Relaxed structures: CoFe

One point defect at a time was put into CoFe: Fe vacancy; Co-on-Fe antisite; Fe-on-Co antisite. The perfect cell has 32 atoms. Its lattice was held, and the atoms relaxed.

CoFe (P21/m), spin-polarized, relaxed in r2SCAN:
{"group": "P2_1/m", "cell": {"a": 2.456, "b": 4.005, "c": 4.698, "beta": 100.3}, "sites": [["Co", "2e", 0.1269, 0.25, 0.3718], ["Fe", "2e", 0.3659, 0.75, 0.131]]}

A neutral Fe vacancy in CoFe (P21/m), 32-atom cell, spin-polarized, relaxed in r2SCAN:
31
Lattice="-4.0828 4.0049 -4.6132 4.0828 4.0049 4.6132 5.7415 0 -4.636" pbc="T T T"
Co 0.828 3.004 -6.36
Co 3.298 3.004 -6.332
Fe 4.953 0.998 -5.24
Fe 0.027 5.011 -5.22
Fe 2.491 5.009 -5.242
Fe 4.953 5.009 -5.24
Fe 4.056 7.009 -4.058
Fe -0.819 3.004 -4.001
Fe 1.638 3.004 -4.043
Fe 4.18 3.004 -4.021
Co 3.293 1 -2.918
Co 5.743 1.004 -2.937
Co -1.636 5.005 -2.888
Co 0.836 5.002 -2.895
Co 3.293 5.007 -2.918
Co 5.743 5.004 -2.937
Co 2.459 3.004 -1.753
Co 7.341 3.004 -1.776
Co 0.005 3.004 -1.716
Co 4.928 3.004 -1.725
Co -0.005 7.009 -1.728
Co 2.447 7.009 -1.71
Fe 1.647 1.068 -0.562
Fe 1.647 4.939 -0.562
Fe 4.109 5.002 -0.607
Fe 6.574 5.004 -0.629
Fe 3.175 3.004 0.597
Fe 5.681 3.004 0.606
Fe 0.796 7.009 0.599
Co 2.447 5.007 1.725
Co 4.918 5.011 1.718

A neutral Fe vacancy in CoFe (P21/m), 32-atom cell, spin-polarized, relaxed in PBEsol:
31
Lattice="-4.0365 3.9474 -4.5377 4.0365 3.9474 4.5377 5.6901 0 -4.5723" pbc="T T T"
Co 0.816 2.961 -6.276
Co 3.257 2.961 -6.24
Fe 4.883 0.982 -5.157
Fe 2.45 4.942 -5.16
Fe 4.883 4.939 -5.157
Fe 0.011 4.935 -5.134
Fe 1.662 2.961 -3.99
Fe 4.161 2.961 -3.974
Fe 4.042 6.908 -4.022
Fe -0.781 2.961 -3.939
Co 3.281 0.985 -2.885
Co 5.719 1.018 -2.908
Co 3.281 4.936 -2.885
Co 5.719 4.903 -2.908
Co -1.585 4.929 -2.838
Co 0.852 4.926 -2.848
Co 7.225 2.961 -1.817
Co 0.008 2.961 -1.656
Co 2.424 2.961 -1.722
Co 4.845 2.961 -1.696
Co -0.025 6.908 -1.695
Co 2.404 6.908 -1.669
Fe 4.047 4.934 -0.596
Fe 6.486 4.926 -0.623
Fe 1.604 1.054 -0.543
Fe 1.604 4.867 -0.543
Fe 3.169 2.961 0.582
Fe 5.64 2.961 0.583
Fe 0.808 6.908 0.585
Co 2.452 4.94 1.699
Co 4.889 4.942 1.689

A neutral Co-on-Fe antisite in CoFe (P21/m), 32-atom cell, spin-polarized, relaxed in r2SCAN:
32
Lattice="-4.0828 4.0049 -4.6132 4.0828 4.0049 4.6132 5.7415 0 -4.636" pbc="T T T"
Co 0.826 3.004 -6.348
Co 3.284 3.004 -6.344
Fe 4.948 1.001 -5.242
Fe 0.033 5.01 -5.227
Fe 2.493 5.003 -5.234
Fe 4.948 5.006 -5.242
Fe -0.83 3.004 -4.01
Fe 1.624 3.004 -4.024
Fe 4.098 3.004 -4.026
Fe 4.073 7.009 -4.032
Co 3.289 1.001 -2.912
Co 5.745 0.997 -2.917
Co -1.628 5.008 -2.899
Co 0.835 5.008 -2.906
Co 3.289 5.006 -2.912
Co 5.745 5.011 -2.917
Co -0.007 3.004 -1.728
Co 2.451 3.004 -1.729
Co 4.918 3.004 -1.732
Co 7.36 3.004 -1.739
Co -0.002 7.009 -1.718
Co 2.451 7.009 -1.72
Fe 1.656 1.019 -0.6
Fe 1.656 4.989 -0.6
Fe 4.115 5.002 -0.614
Fe 6.576 5.009 -0.621
Co 0.811 3.004 0.598
Fe 3.242 3.004 0.597
Fe 5.702 3.004 0.596
Fe 0.791 7.009 0.604
Co 2.455 5.004 1.714
Co 4.918 5.004 1.708

A neutral Co-on-Fe antisite in CoFe (P21/m), 32-atom cell, spin-polarized, relaxed in PBEsol:
32
Lattice="-4.0365 3.9474 -4.5377 4.0365 3.9474 4.5377 5.6901 0 -4.5723" pbc="T T T"
Co 3.235 2.961 -6.253
Co 0.803 2.961 -6.246
Fe 4.885 0.992 -5.155
Fe 4.885 4.929 -5.155
Fe 0.016 4.939 -5.138
Fe 2.452 4.931 -5.146
Fe -0.797 2.961 -3.962
Fe 1.636 2.961 -3.972
Fe 4.082 2.961 -3.978
Fe 4.067 6.908 -3.98
Co 3.277 0.989 -2.874
Co 5.71 0.976 -2.874
Co -1.59 4.944 -2.856
Co 0.848 4.937 -2.864
Co 3.277 4.932 -2.874
Co 5.71 4.945 -2.874
Co -0.034 2.961 -1.712
Co 2.403 2.961 -1.697
Co 4.851 2.961 -1.716
Co 7.27 2.961 -1.708
Co -0.021 6.908 -1.691
Co 2.413 6.908 -1.697
Fe 1.619 0.994 -0.59
Fe 1.619 4.928 -0.59
Fe 4.052 4.929 -0.6
Fe 6.488 4.938 -0.608
Co 0.83 2.961 0.577
Fe 3.243 2.961 0.574
Fe 5.673 2.961 0.569
Fe 0.809 6.908 0.582
Co 2.447 4.925 1.681
Co 4.885 4.932 1.674

A neutral Fe-on-Co antisite in CoFe (P21/m), 32-atom cell, spin-polarized, relaxed in r2SCAN:
32
Lattice="-4.0828 4.0049 -4.6132 4.0828 4.0049 4.6132 5.7415 0 -4.636" pbc="T T T"
Co 3.284 3.004 -6.354
Co 0.826 3.004 -6.344
Fe 4.947 1 -5.237
Fe 0.04 5.006 -5.226
Fe 2.49 4.986 -5.223
Fe 4.947 5.008 -5.237
Fe -0.833 3.004 -4.022
Fe 1.62 3.004 -4.023
Fe 4.076 3.004 -4.023
Fe 4.076 7.009 -4.017
Co 3.288 1.004 -2.907
Co 5.741 0.999 -2.916
Co -1.624 5.008 -2.899
Co 0.831 5.008 -2.904
Co 3.288 5.003 -2.907
Co 5.741 5.008 -2.916
Co -0.004 3.004 -1.723
Co 2.449 3.004 -1.723
Co 4.91 3.004 -1.733
Fe 7.376 3.004 -1.743
Co 0.008 7.009 -1.721
Co 2.459 7.009 -1.725
Fe 1.667 0.999 -0.609
Fe 1.667 5.008 -0.609
Fe 4.122 5.007 -0.613
Fe 6.573 5.026 -0.61
Fe 0.782 3.004 0.583
Fe 3.244 3.004 0.594
Fe 5.708 3.004 0.585
Fe 0.793 7.009 0.604
Co 2.459 5.005 1.715
Co 4.913 5.004 1.709

A neutral Fe-on-Co antisite in CoFe (P21/m), 32-atom cell, spin-polarized, relaxed in PBEsol:
32
Lattice="-4.0365 3.9474 -4.5377 4.0365 3.9474 4.5377 5.6901 0 -4.5723" pbc="T T T"
Co 3.24 2.961 -6.26
Co 0.805 2.961 -6.243
Fe 4.883 0.99 -5.155
Fe 4.883 4.931 -5.155
Fe 0.02 4.935 -5.14
Fe 2.45 4.927 -5.144
Fe -0.796 2.961 -3.962
Fe 1.636 2.961 -3.971
Fe 4.065 2.961 -3.976
Fe 4.06 6.908 -3.979
Co 3.277 0.99 -2.868
Co 5.701 0.978 -2.885
Co 0.843 4.937 -2.865
Co 3.277 4.931 -2.868
Co 5.701 4.943 -2.885
Co -1.591 4.94 -2.85
Co -0.018 2.961 -1.694
Co 2.412 2.961 -1.698
Co 4.861 2.961 -1.709
Fe 7.288 2.961 -1.728
Co -0.019 6.908 -1.689
Co 2.415 6.908 -1.699
Fe 1.626 0.986 -0.593
Fe 1.626 4.935 -0.593
Fe 4.056 4.933 -0.602
Fe 6.486 4.942 -0.606
Fe 0.804 2.961 0.576
Fe 3.241 2.961 0.57
Fe 5.673 2.961 0.568
Fe 0.81 6.908 0.584
Co 2.445 4.928 1.688
Co 4.879 4.931 1.673
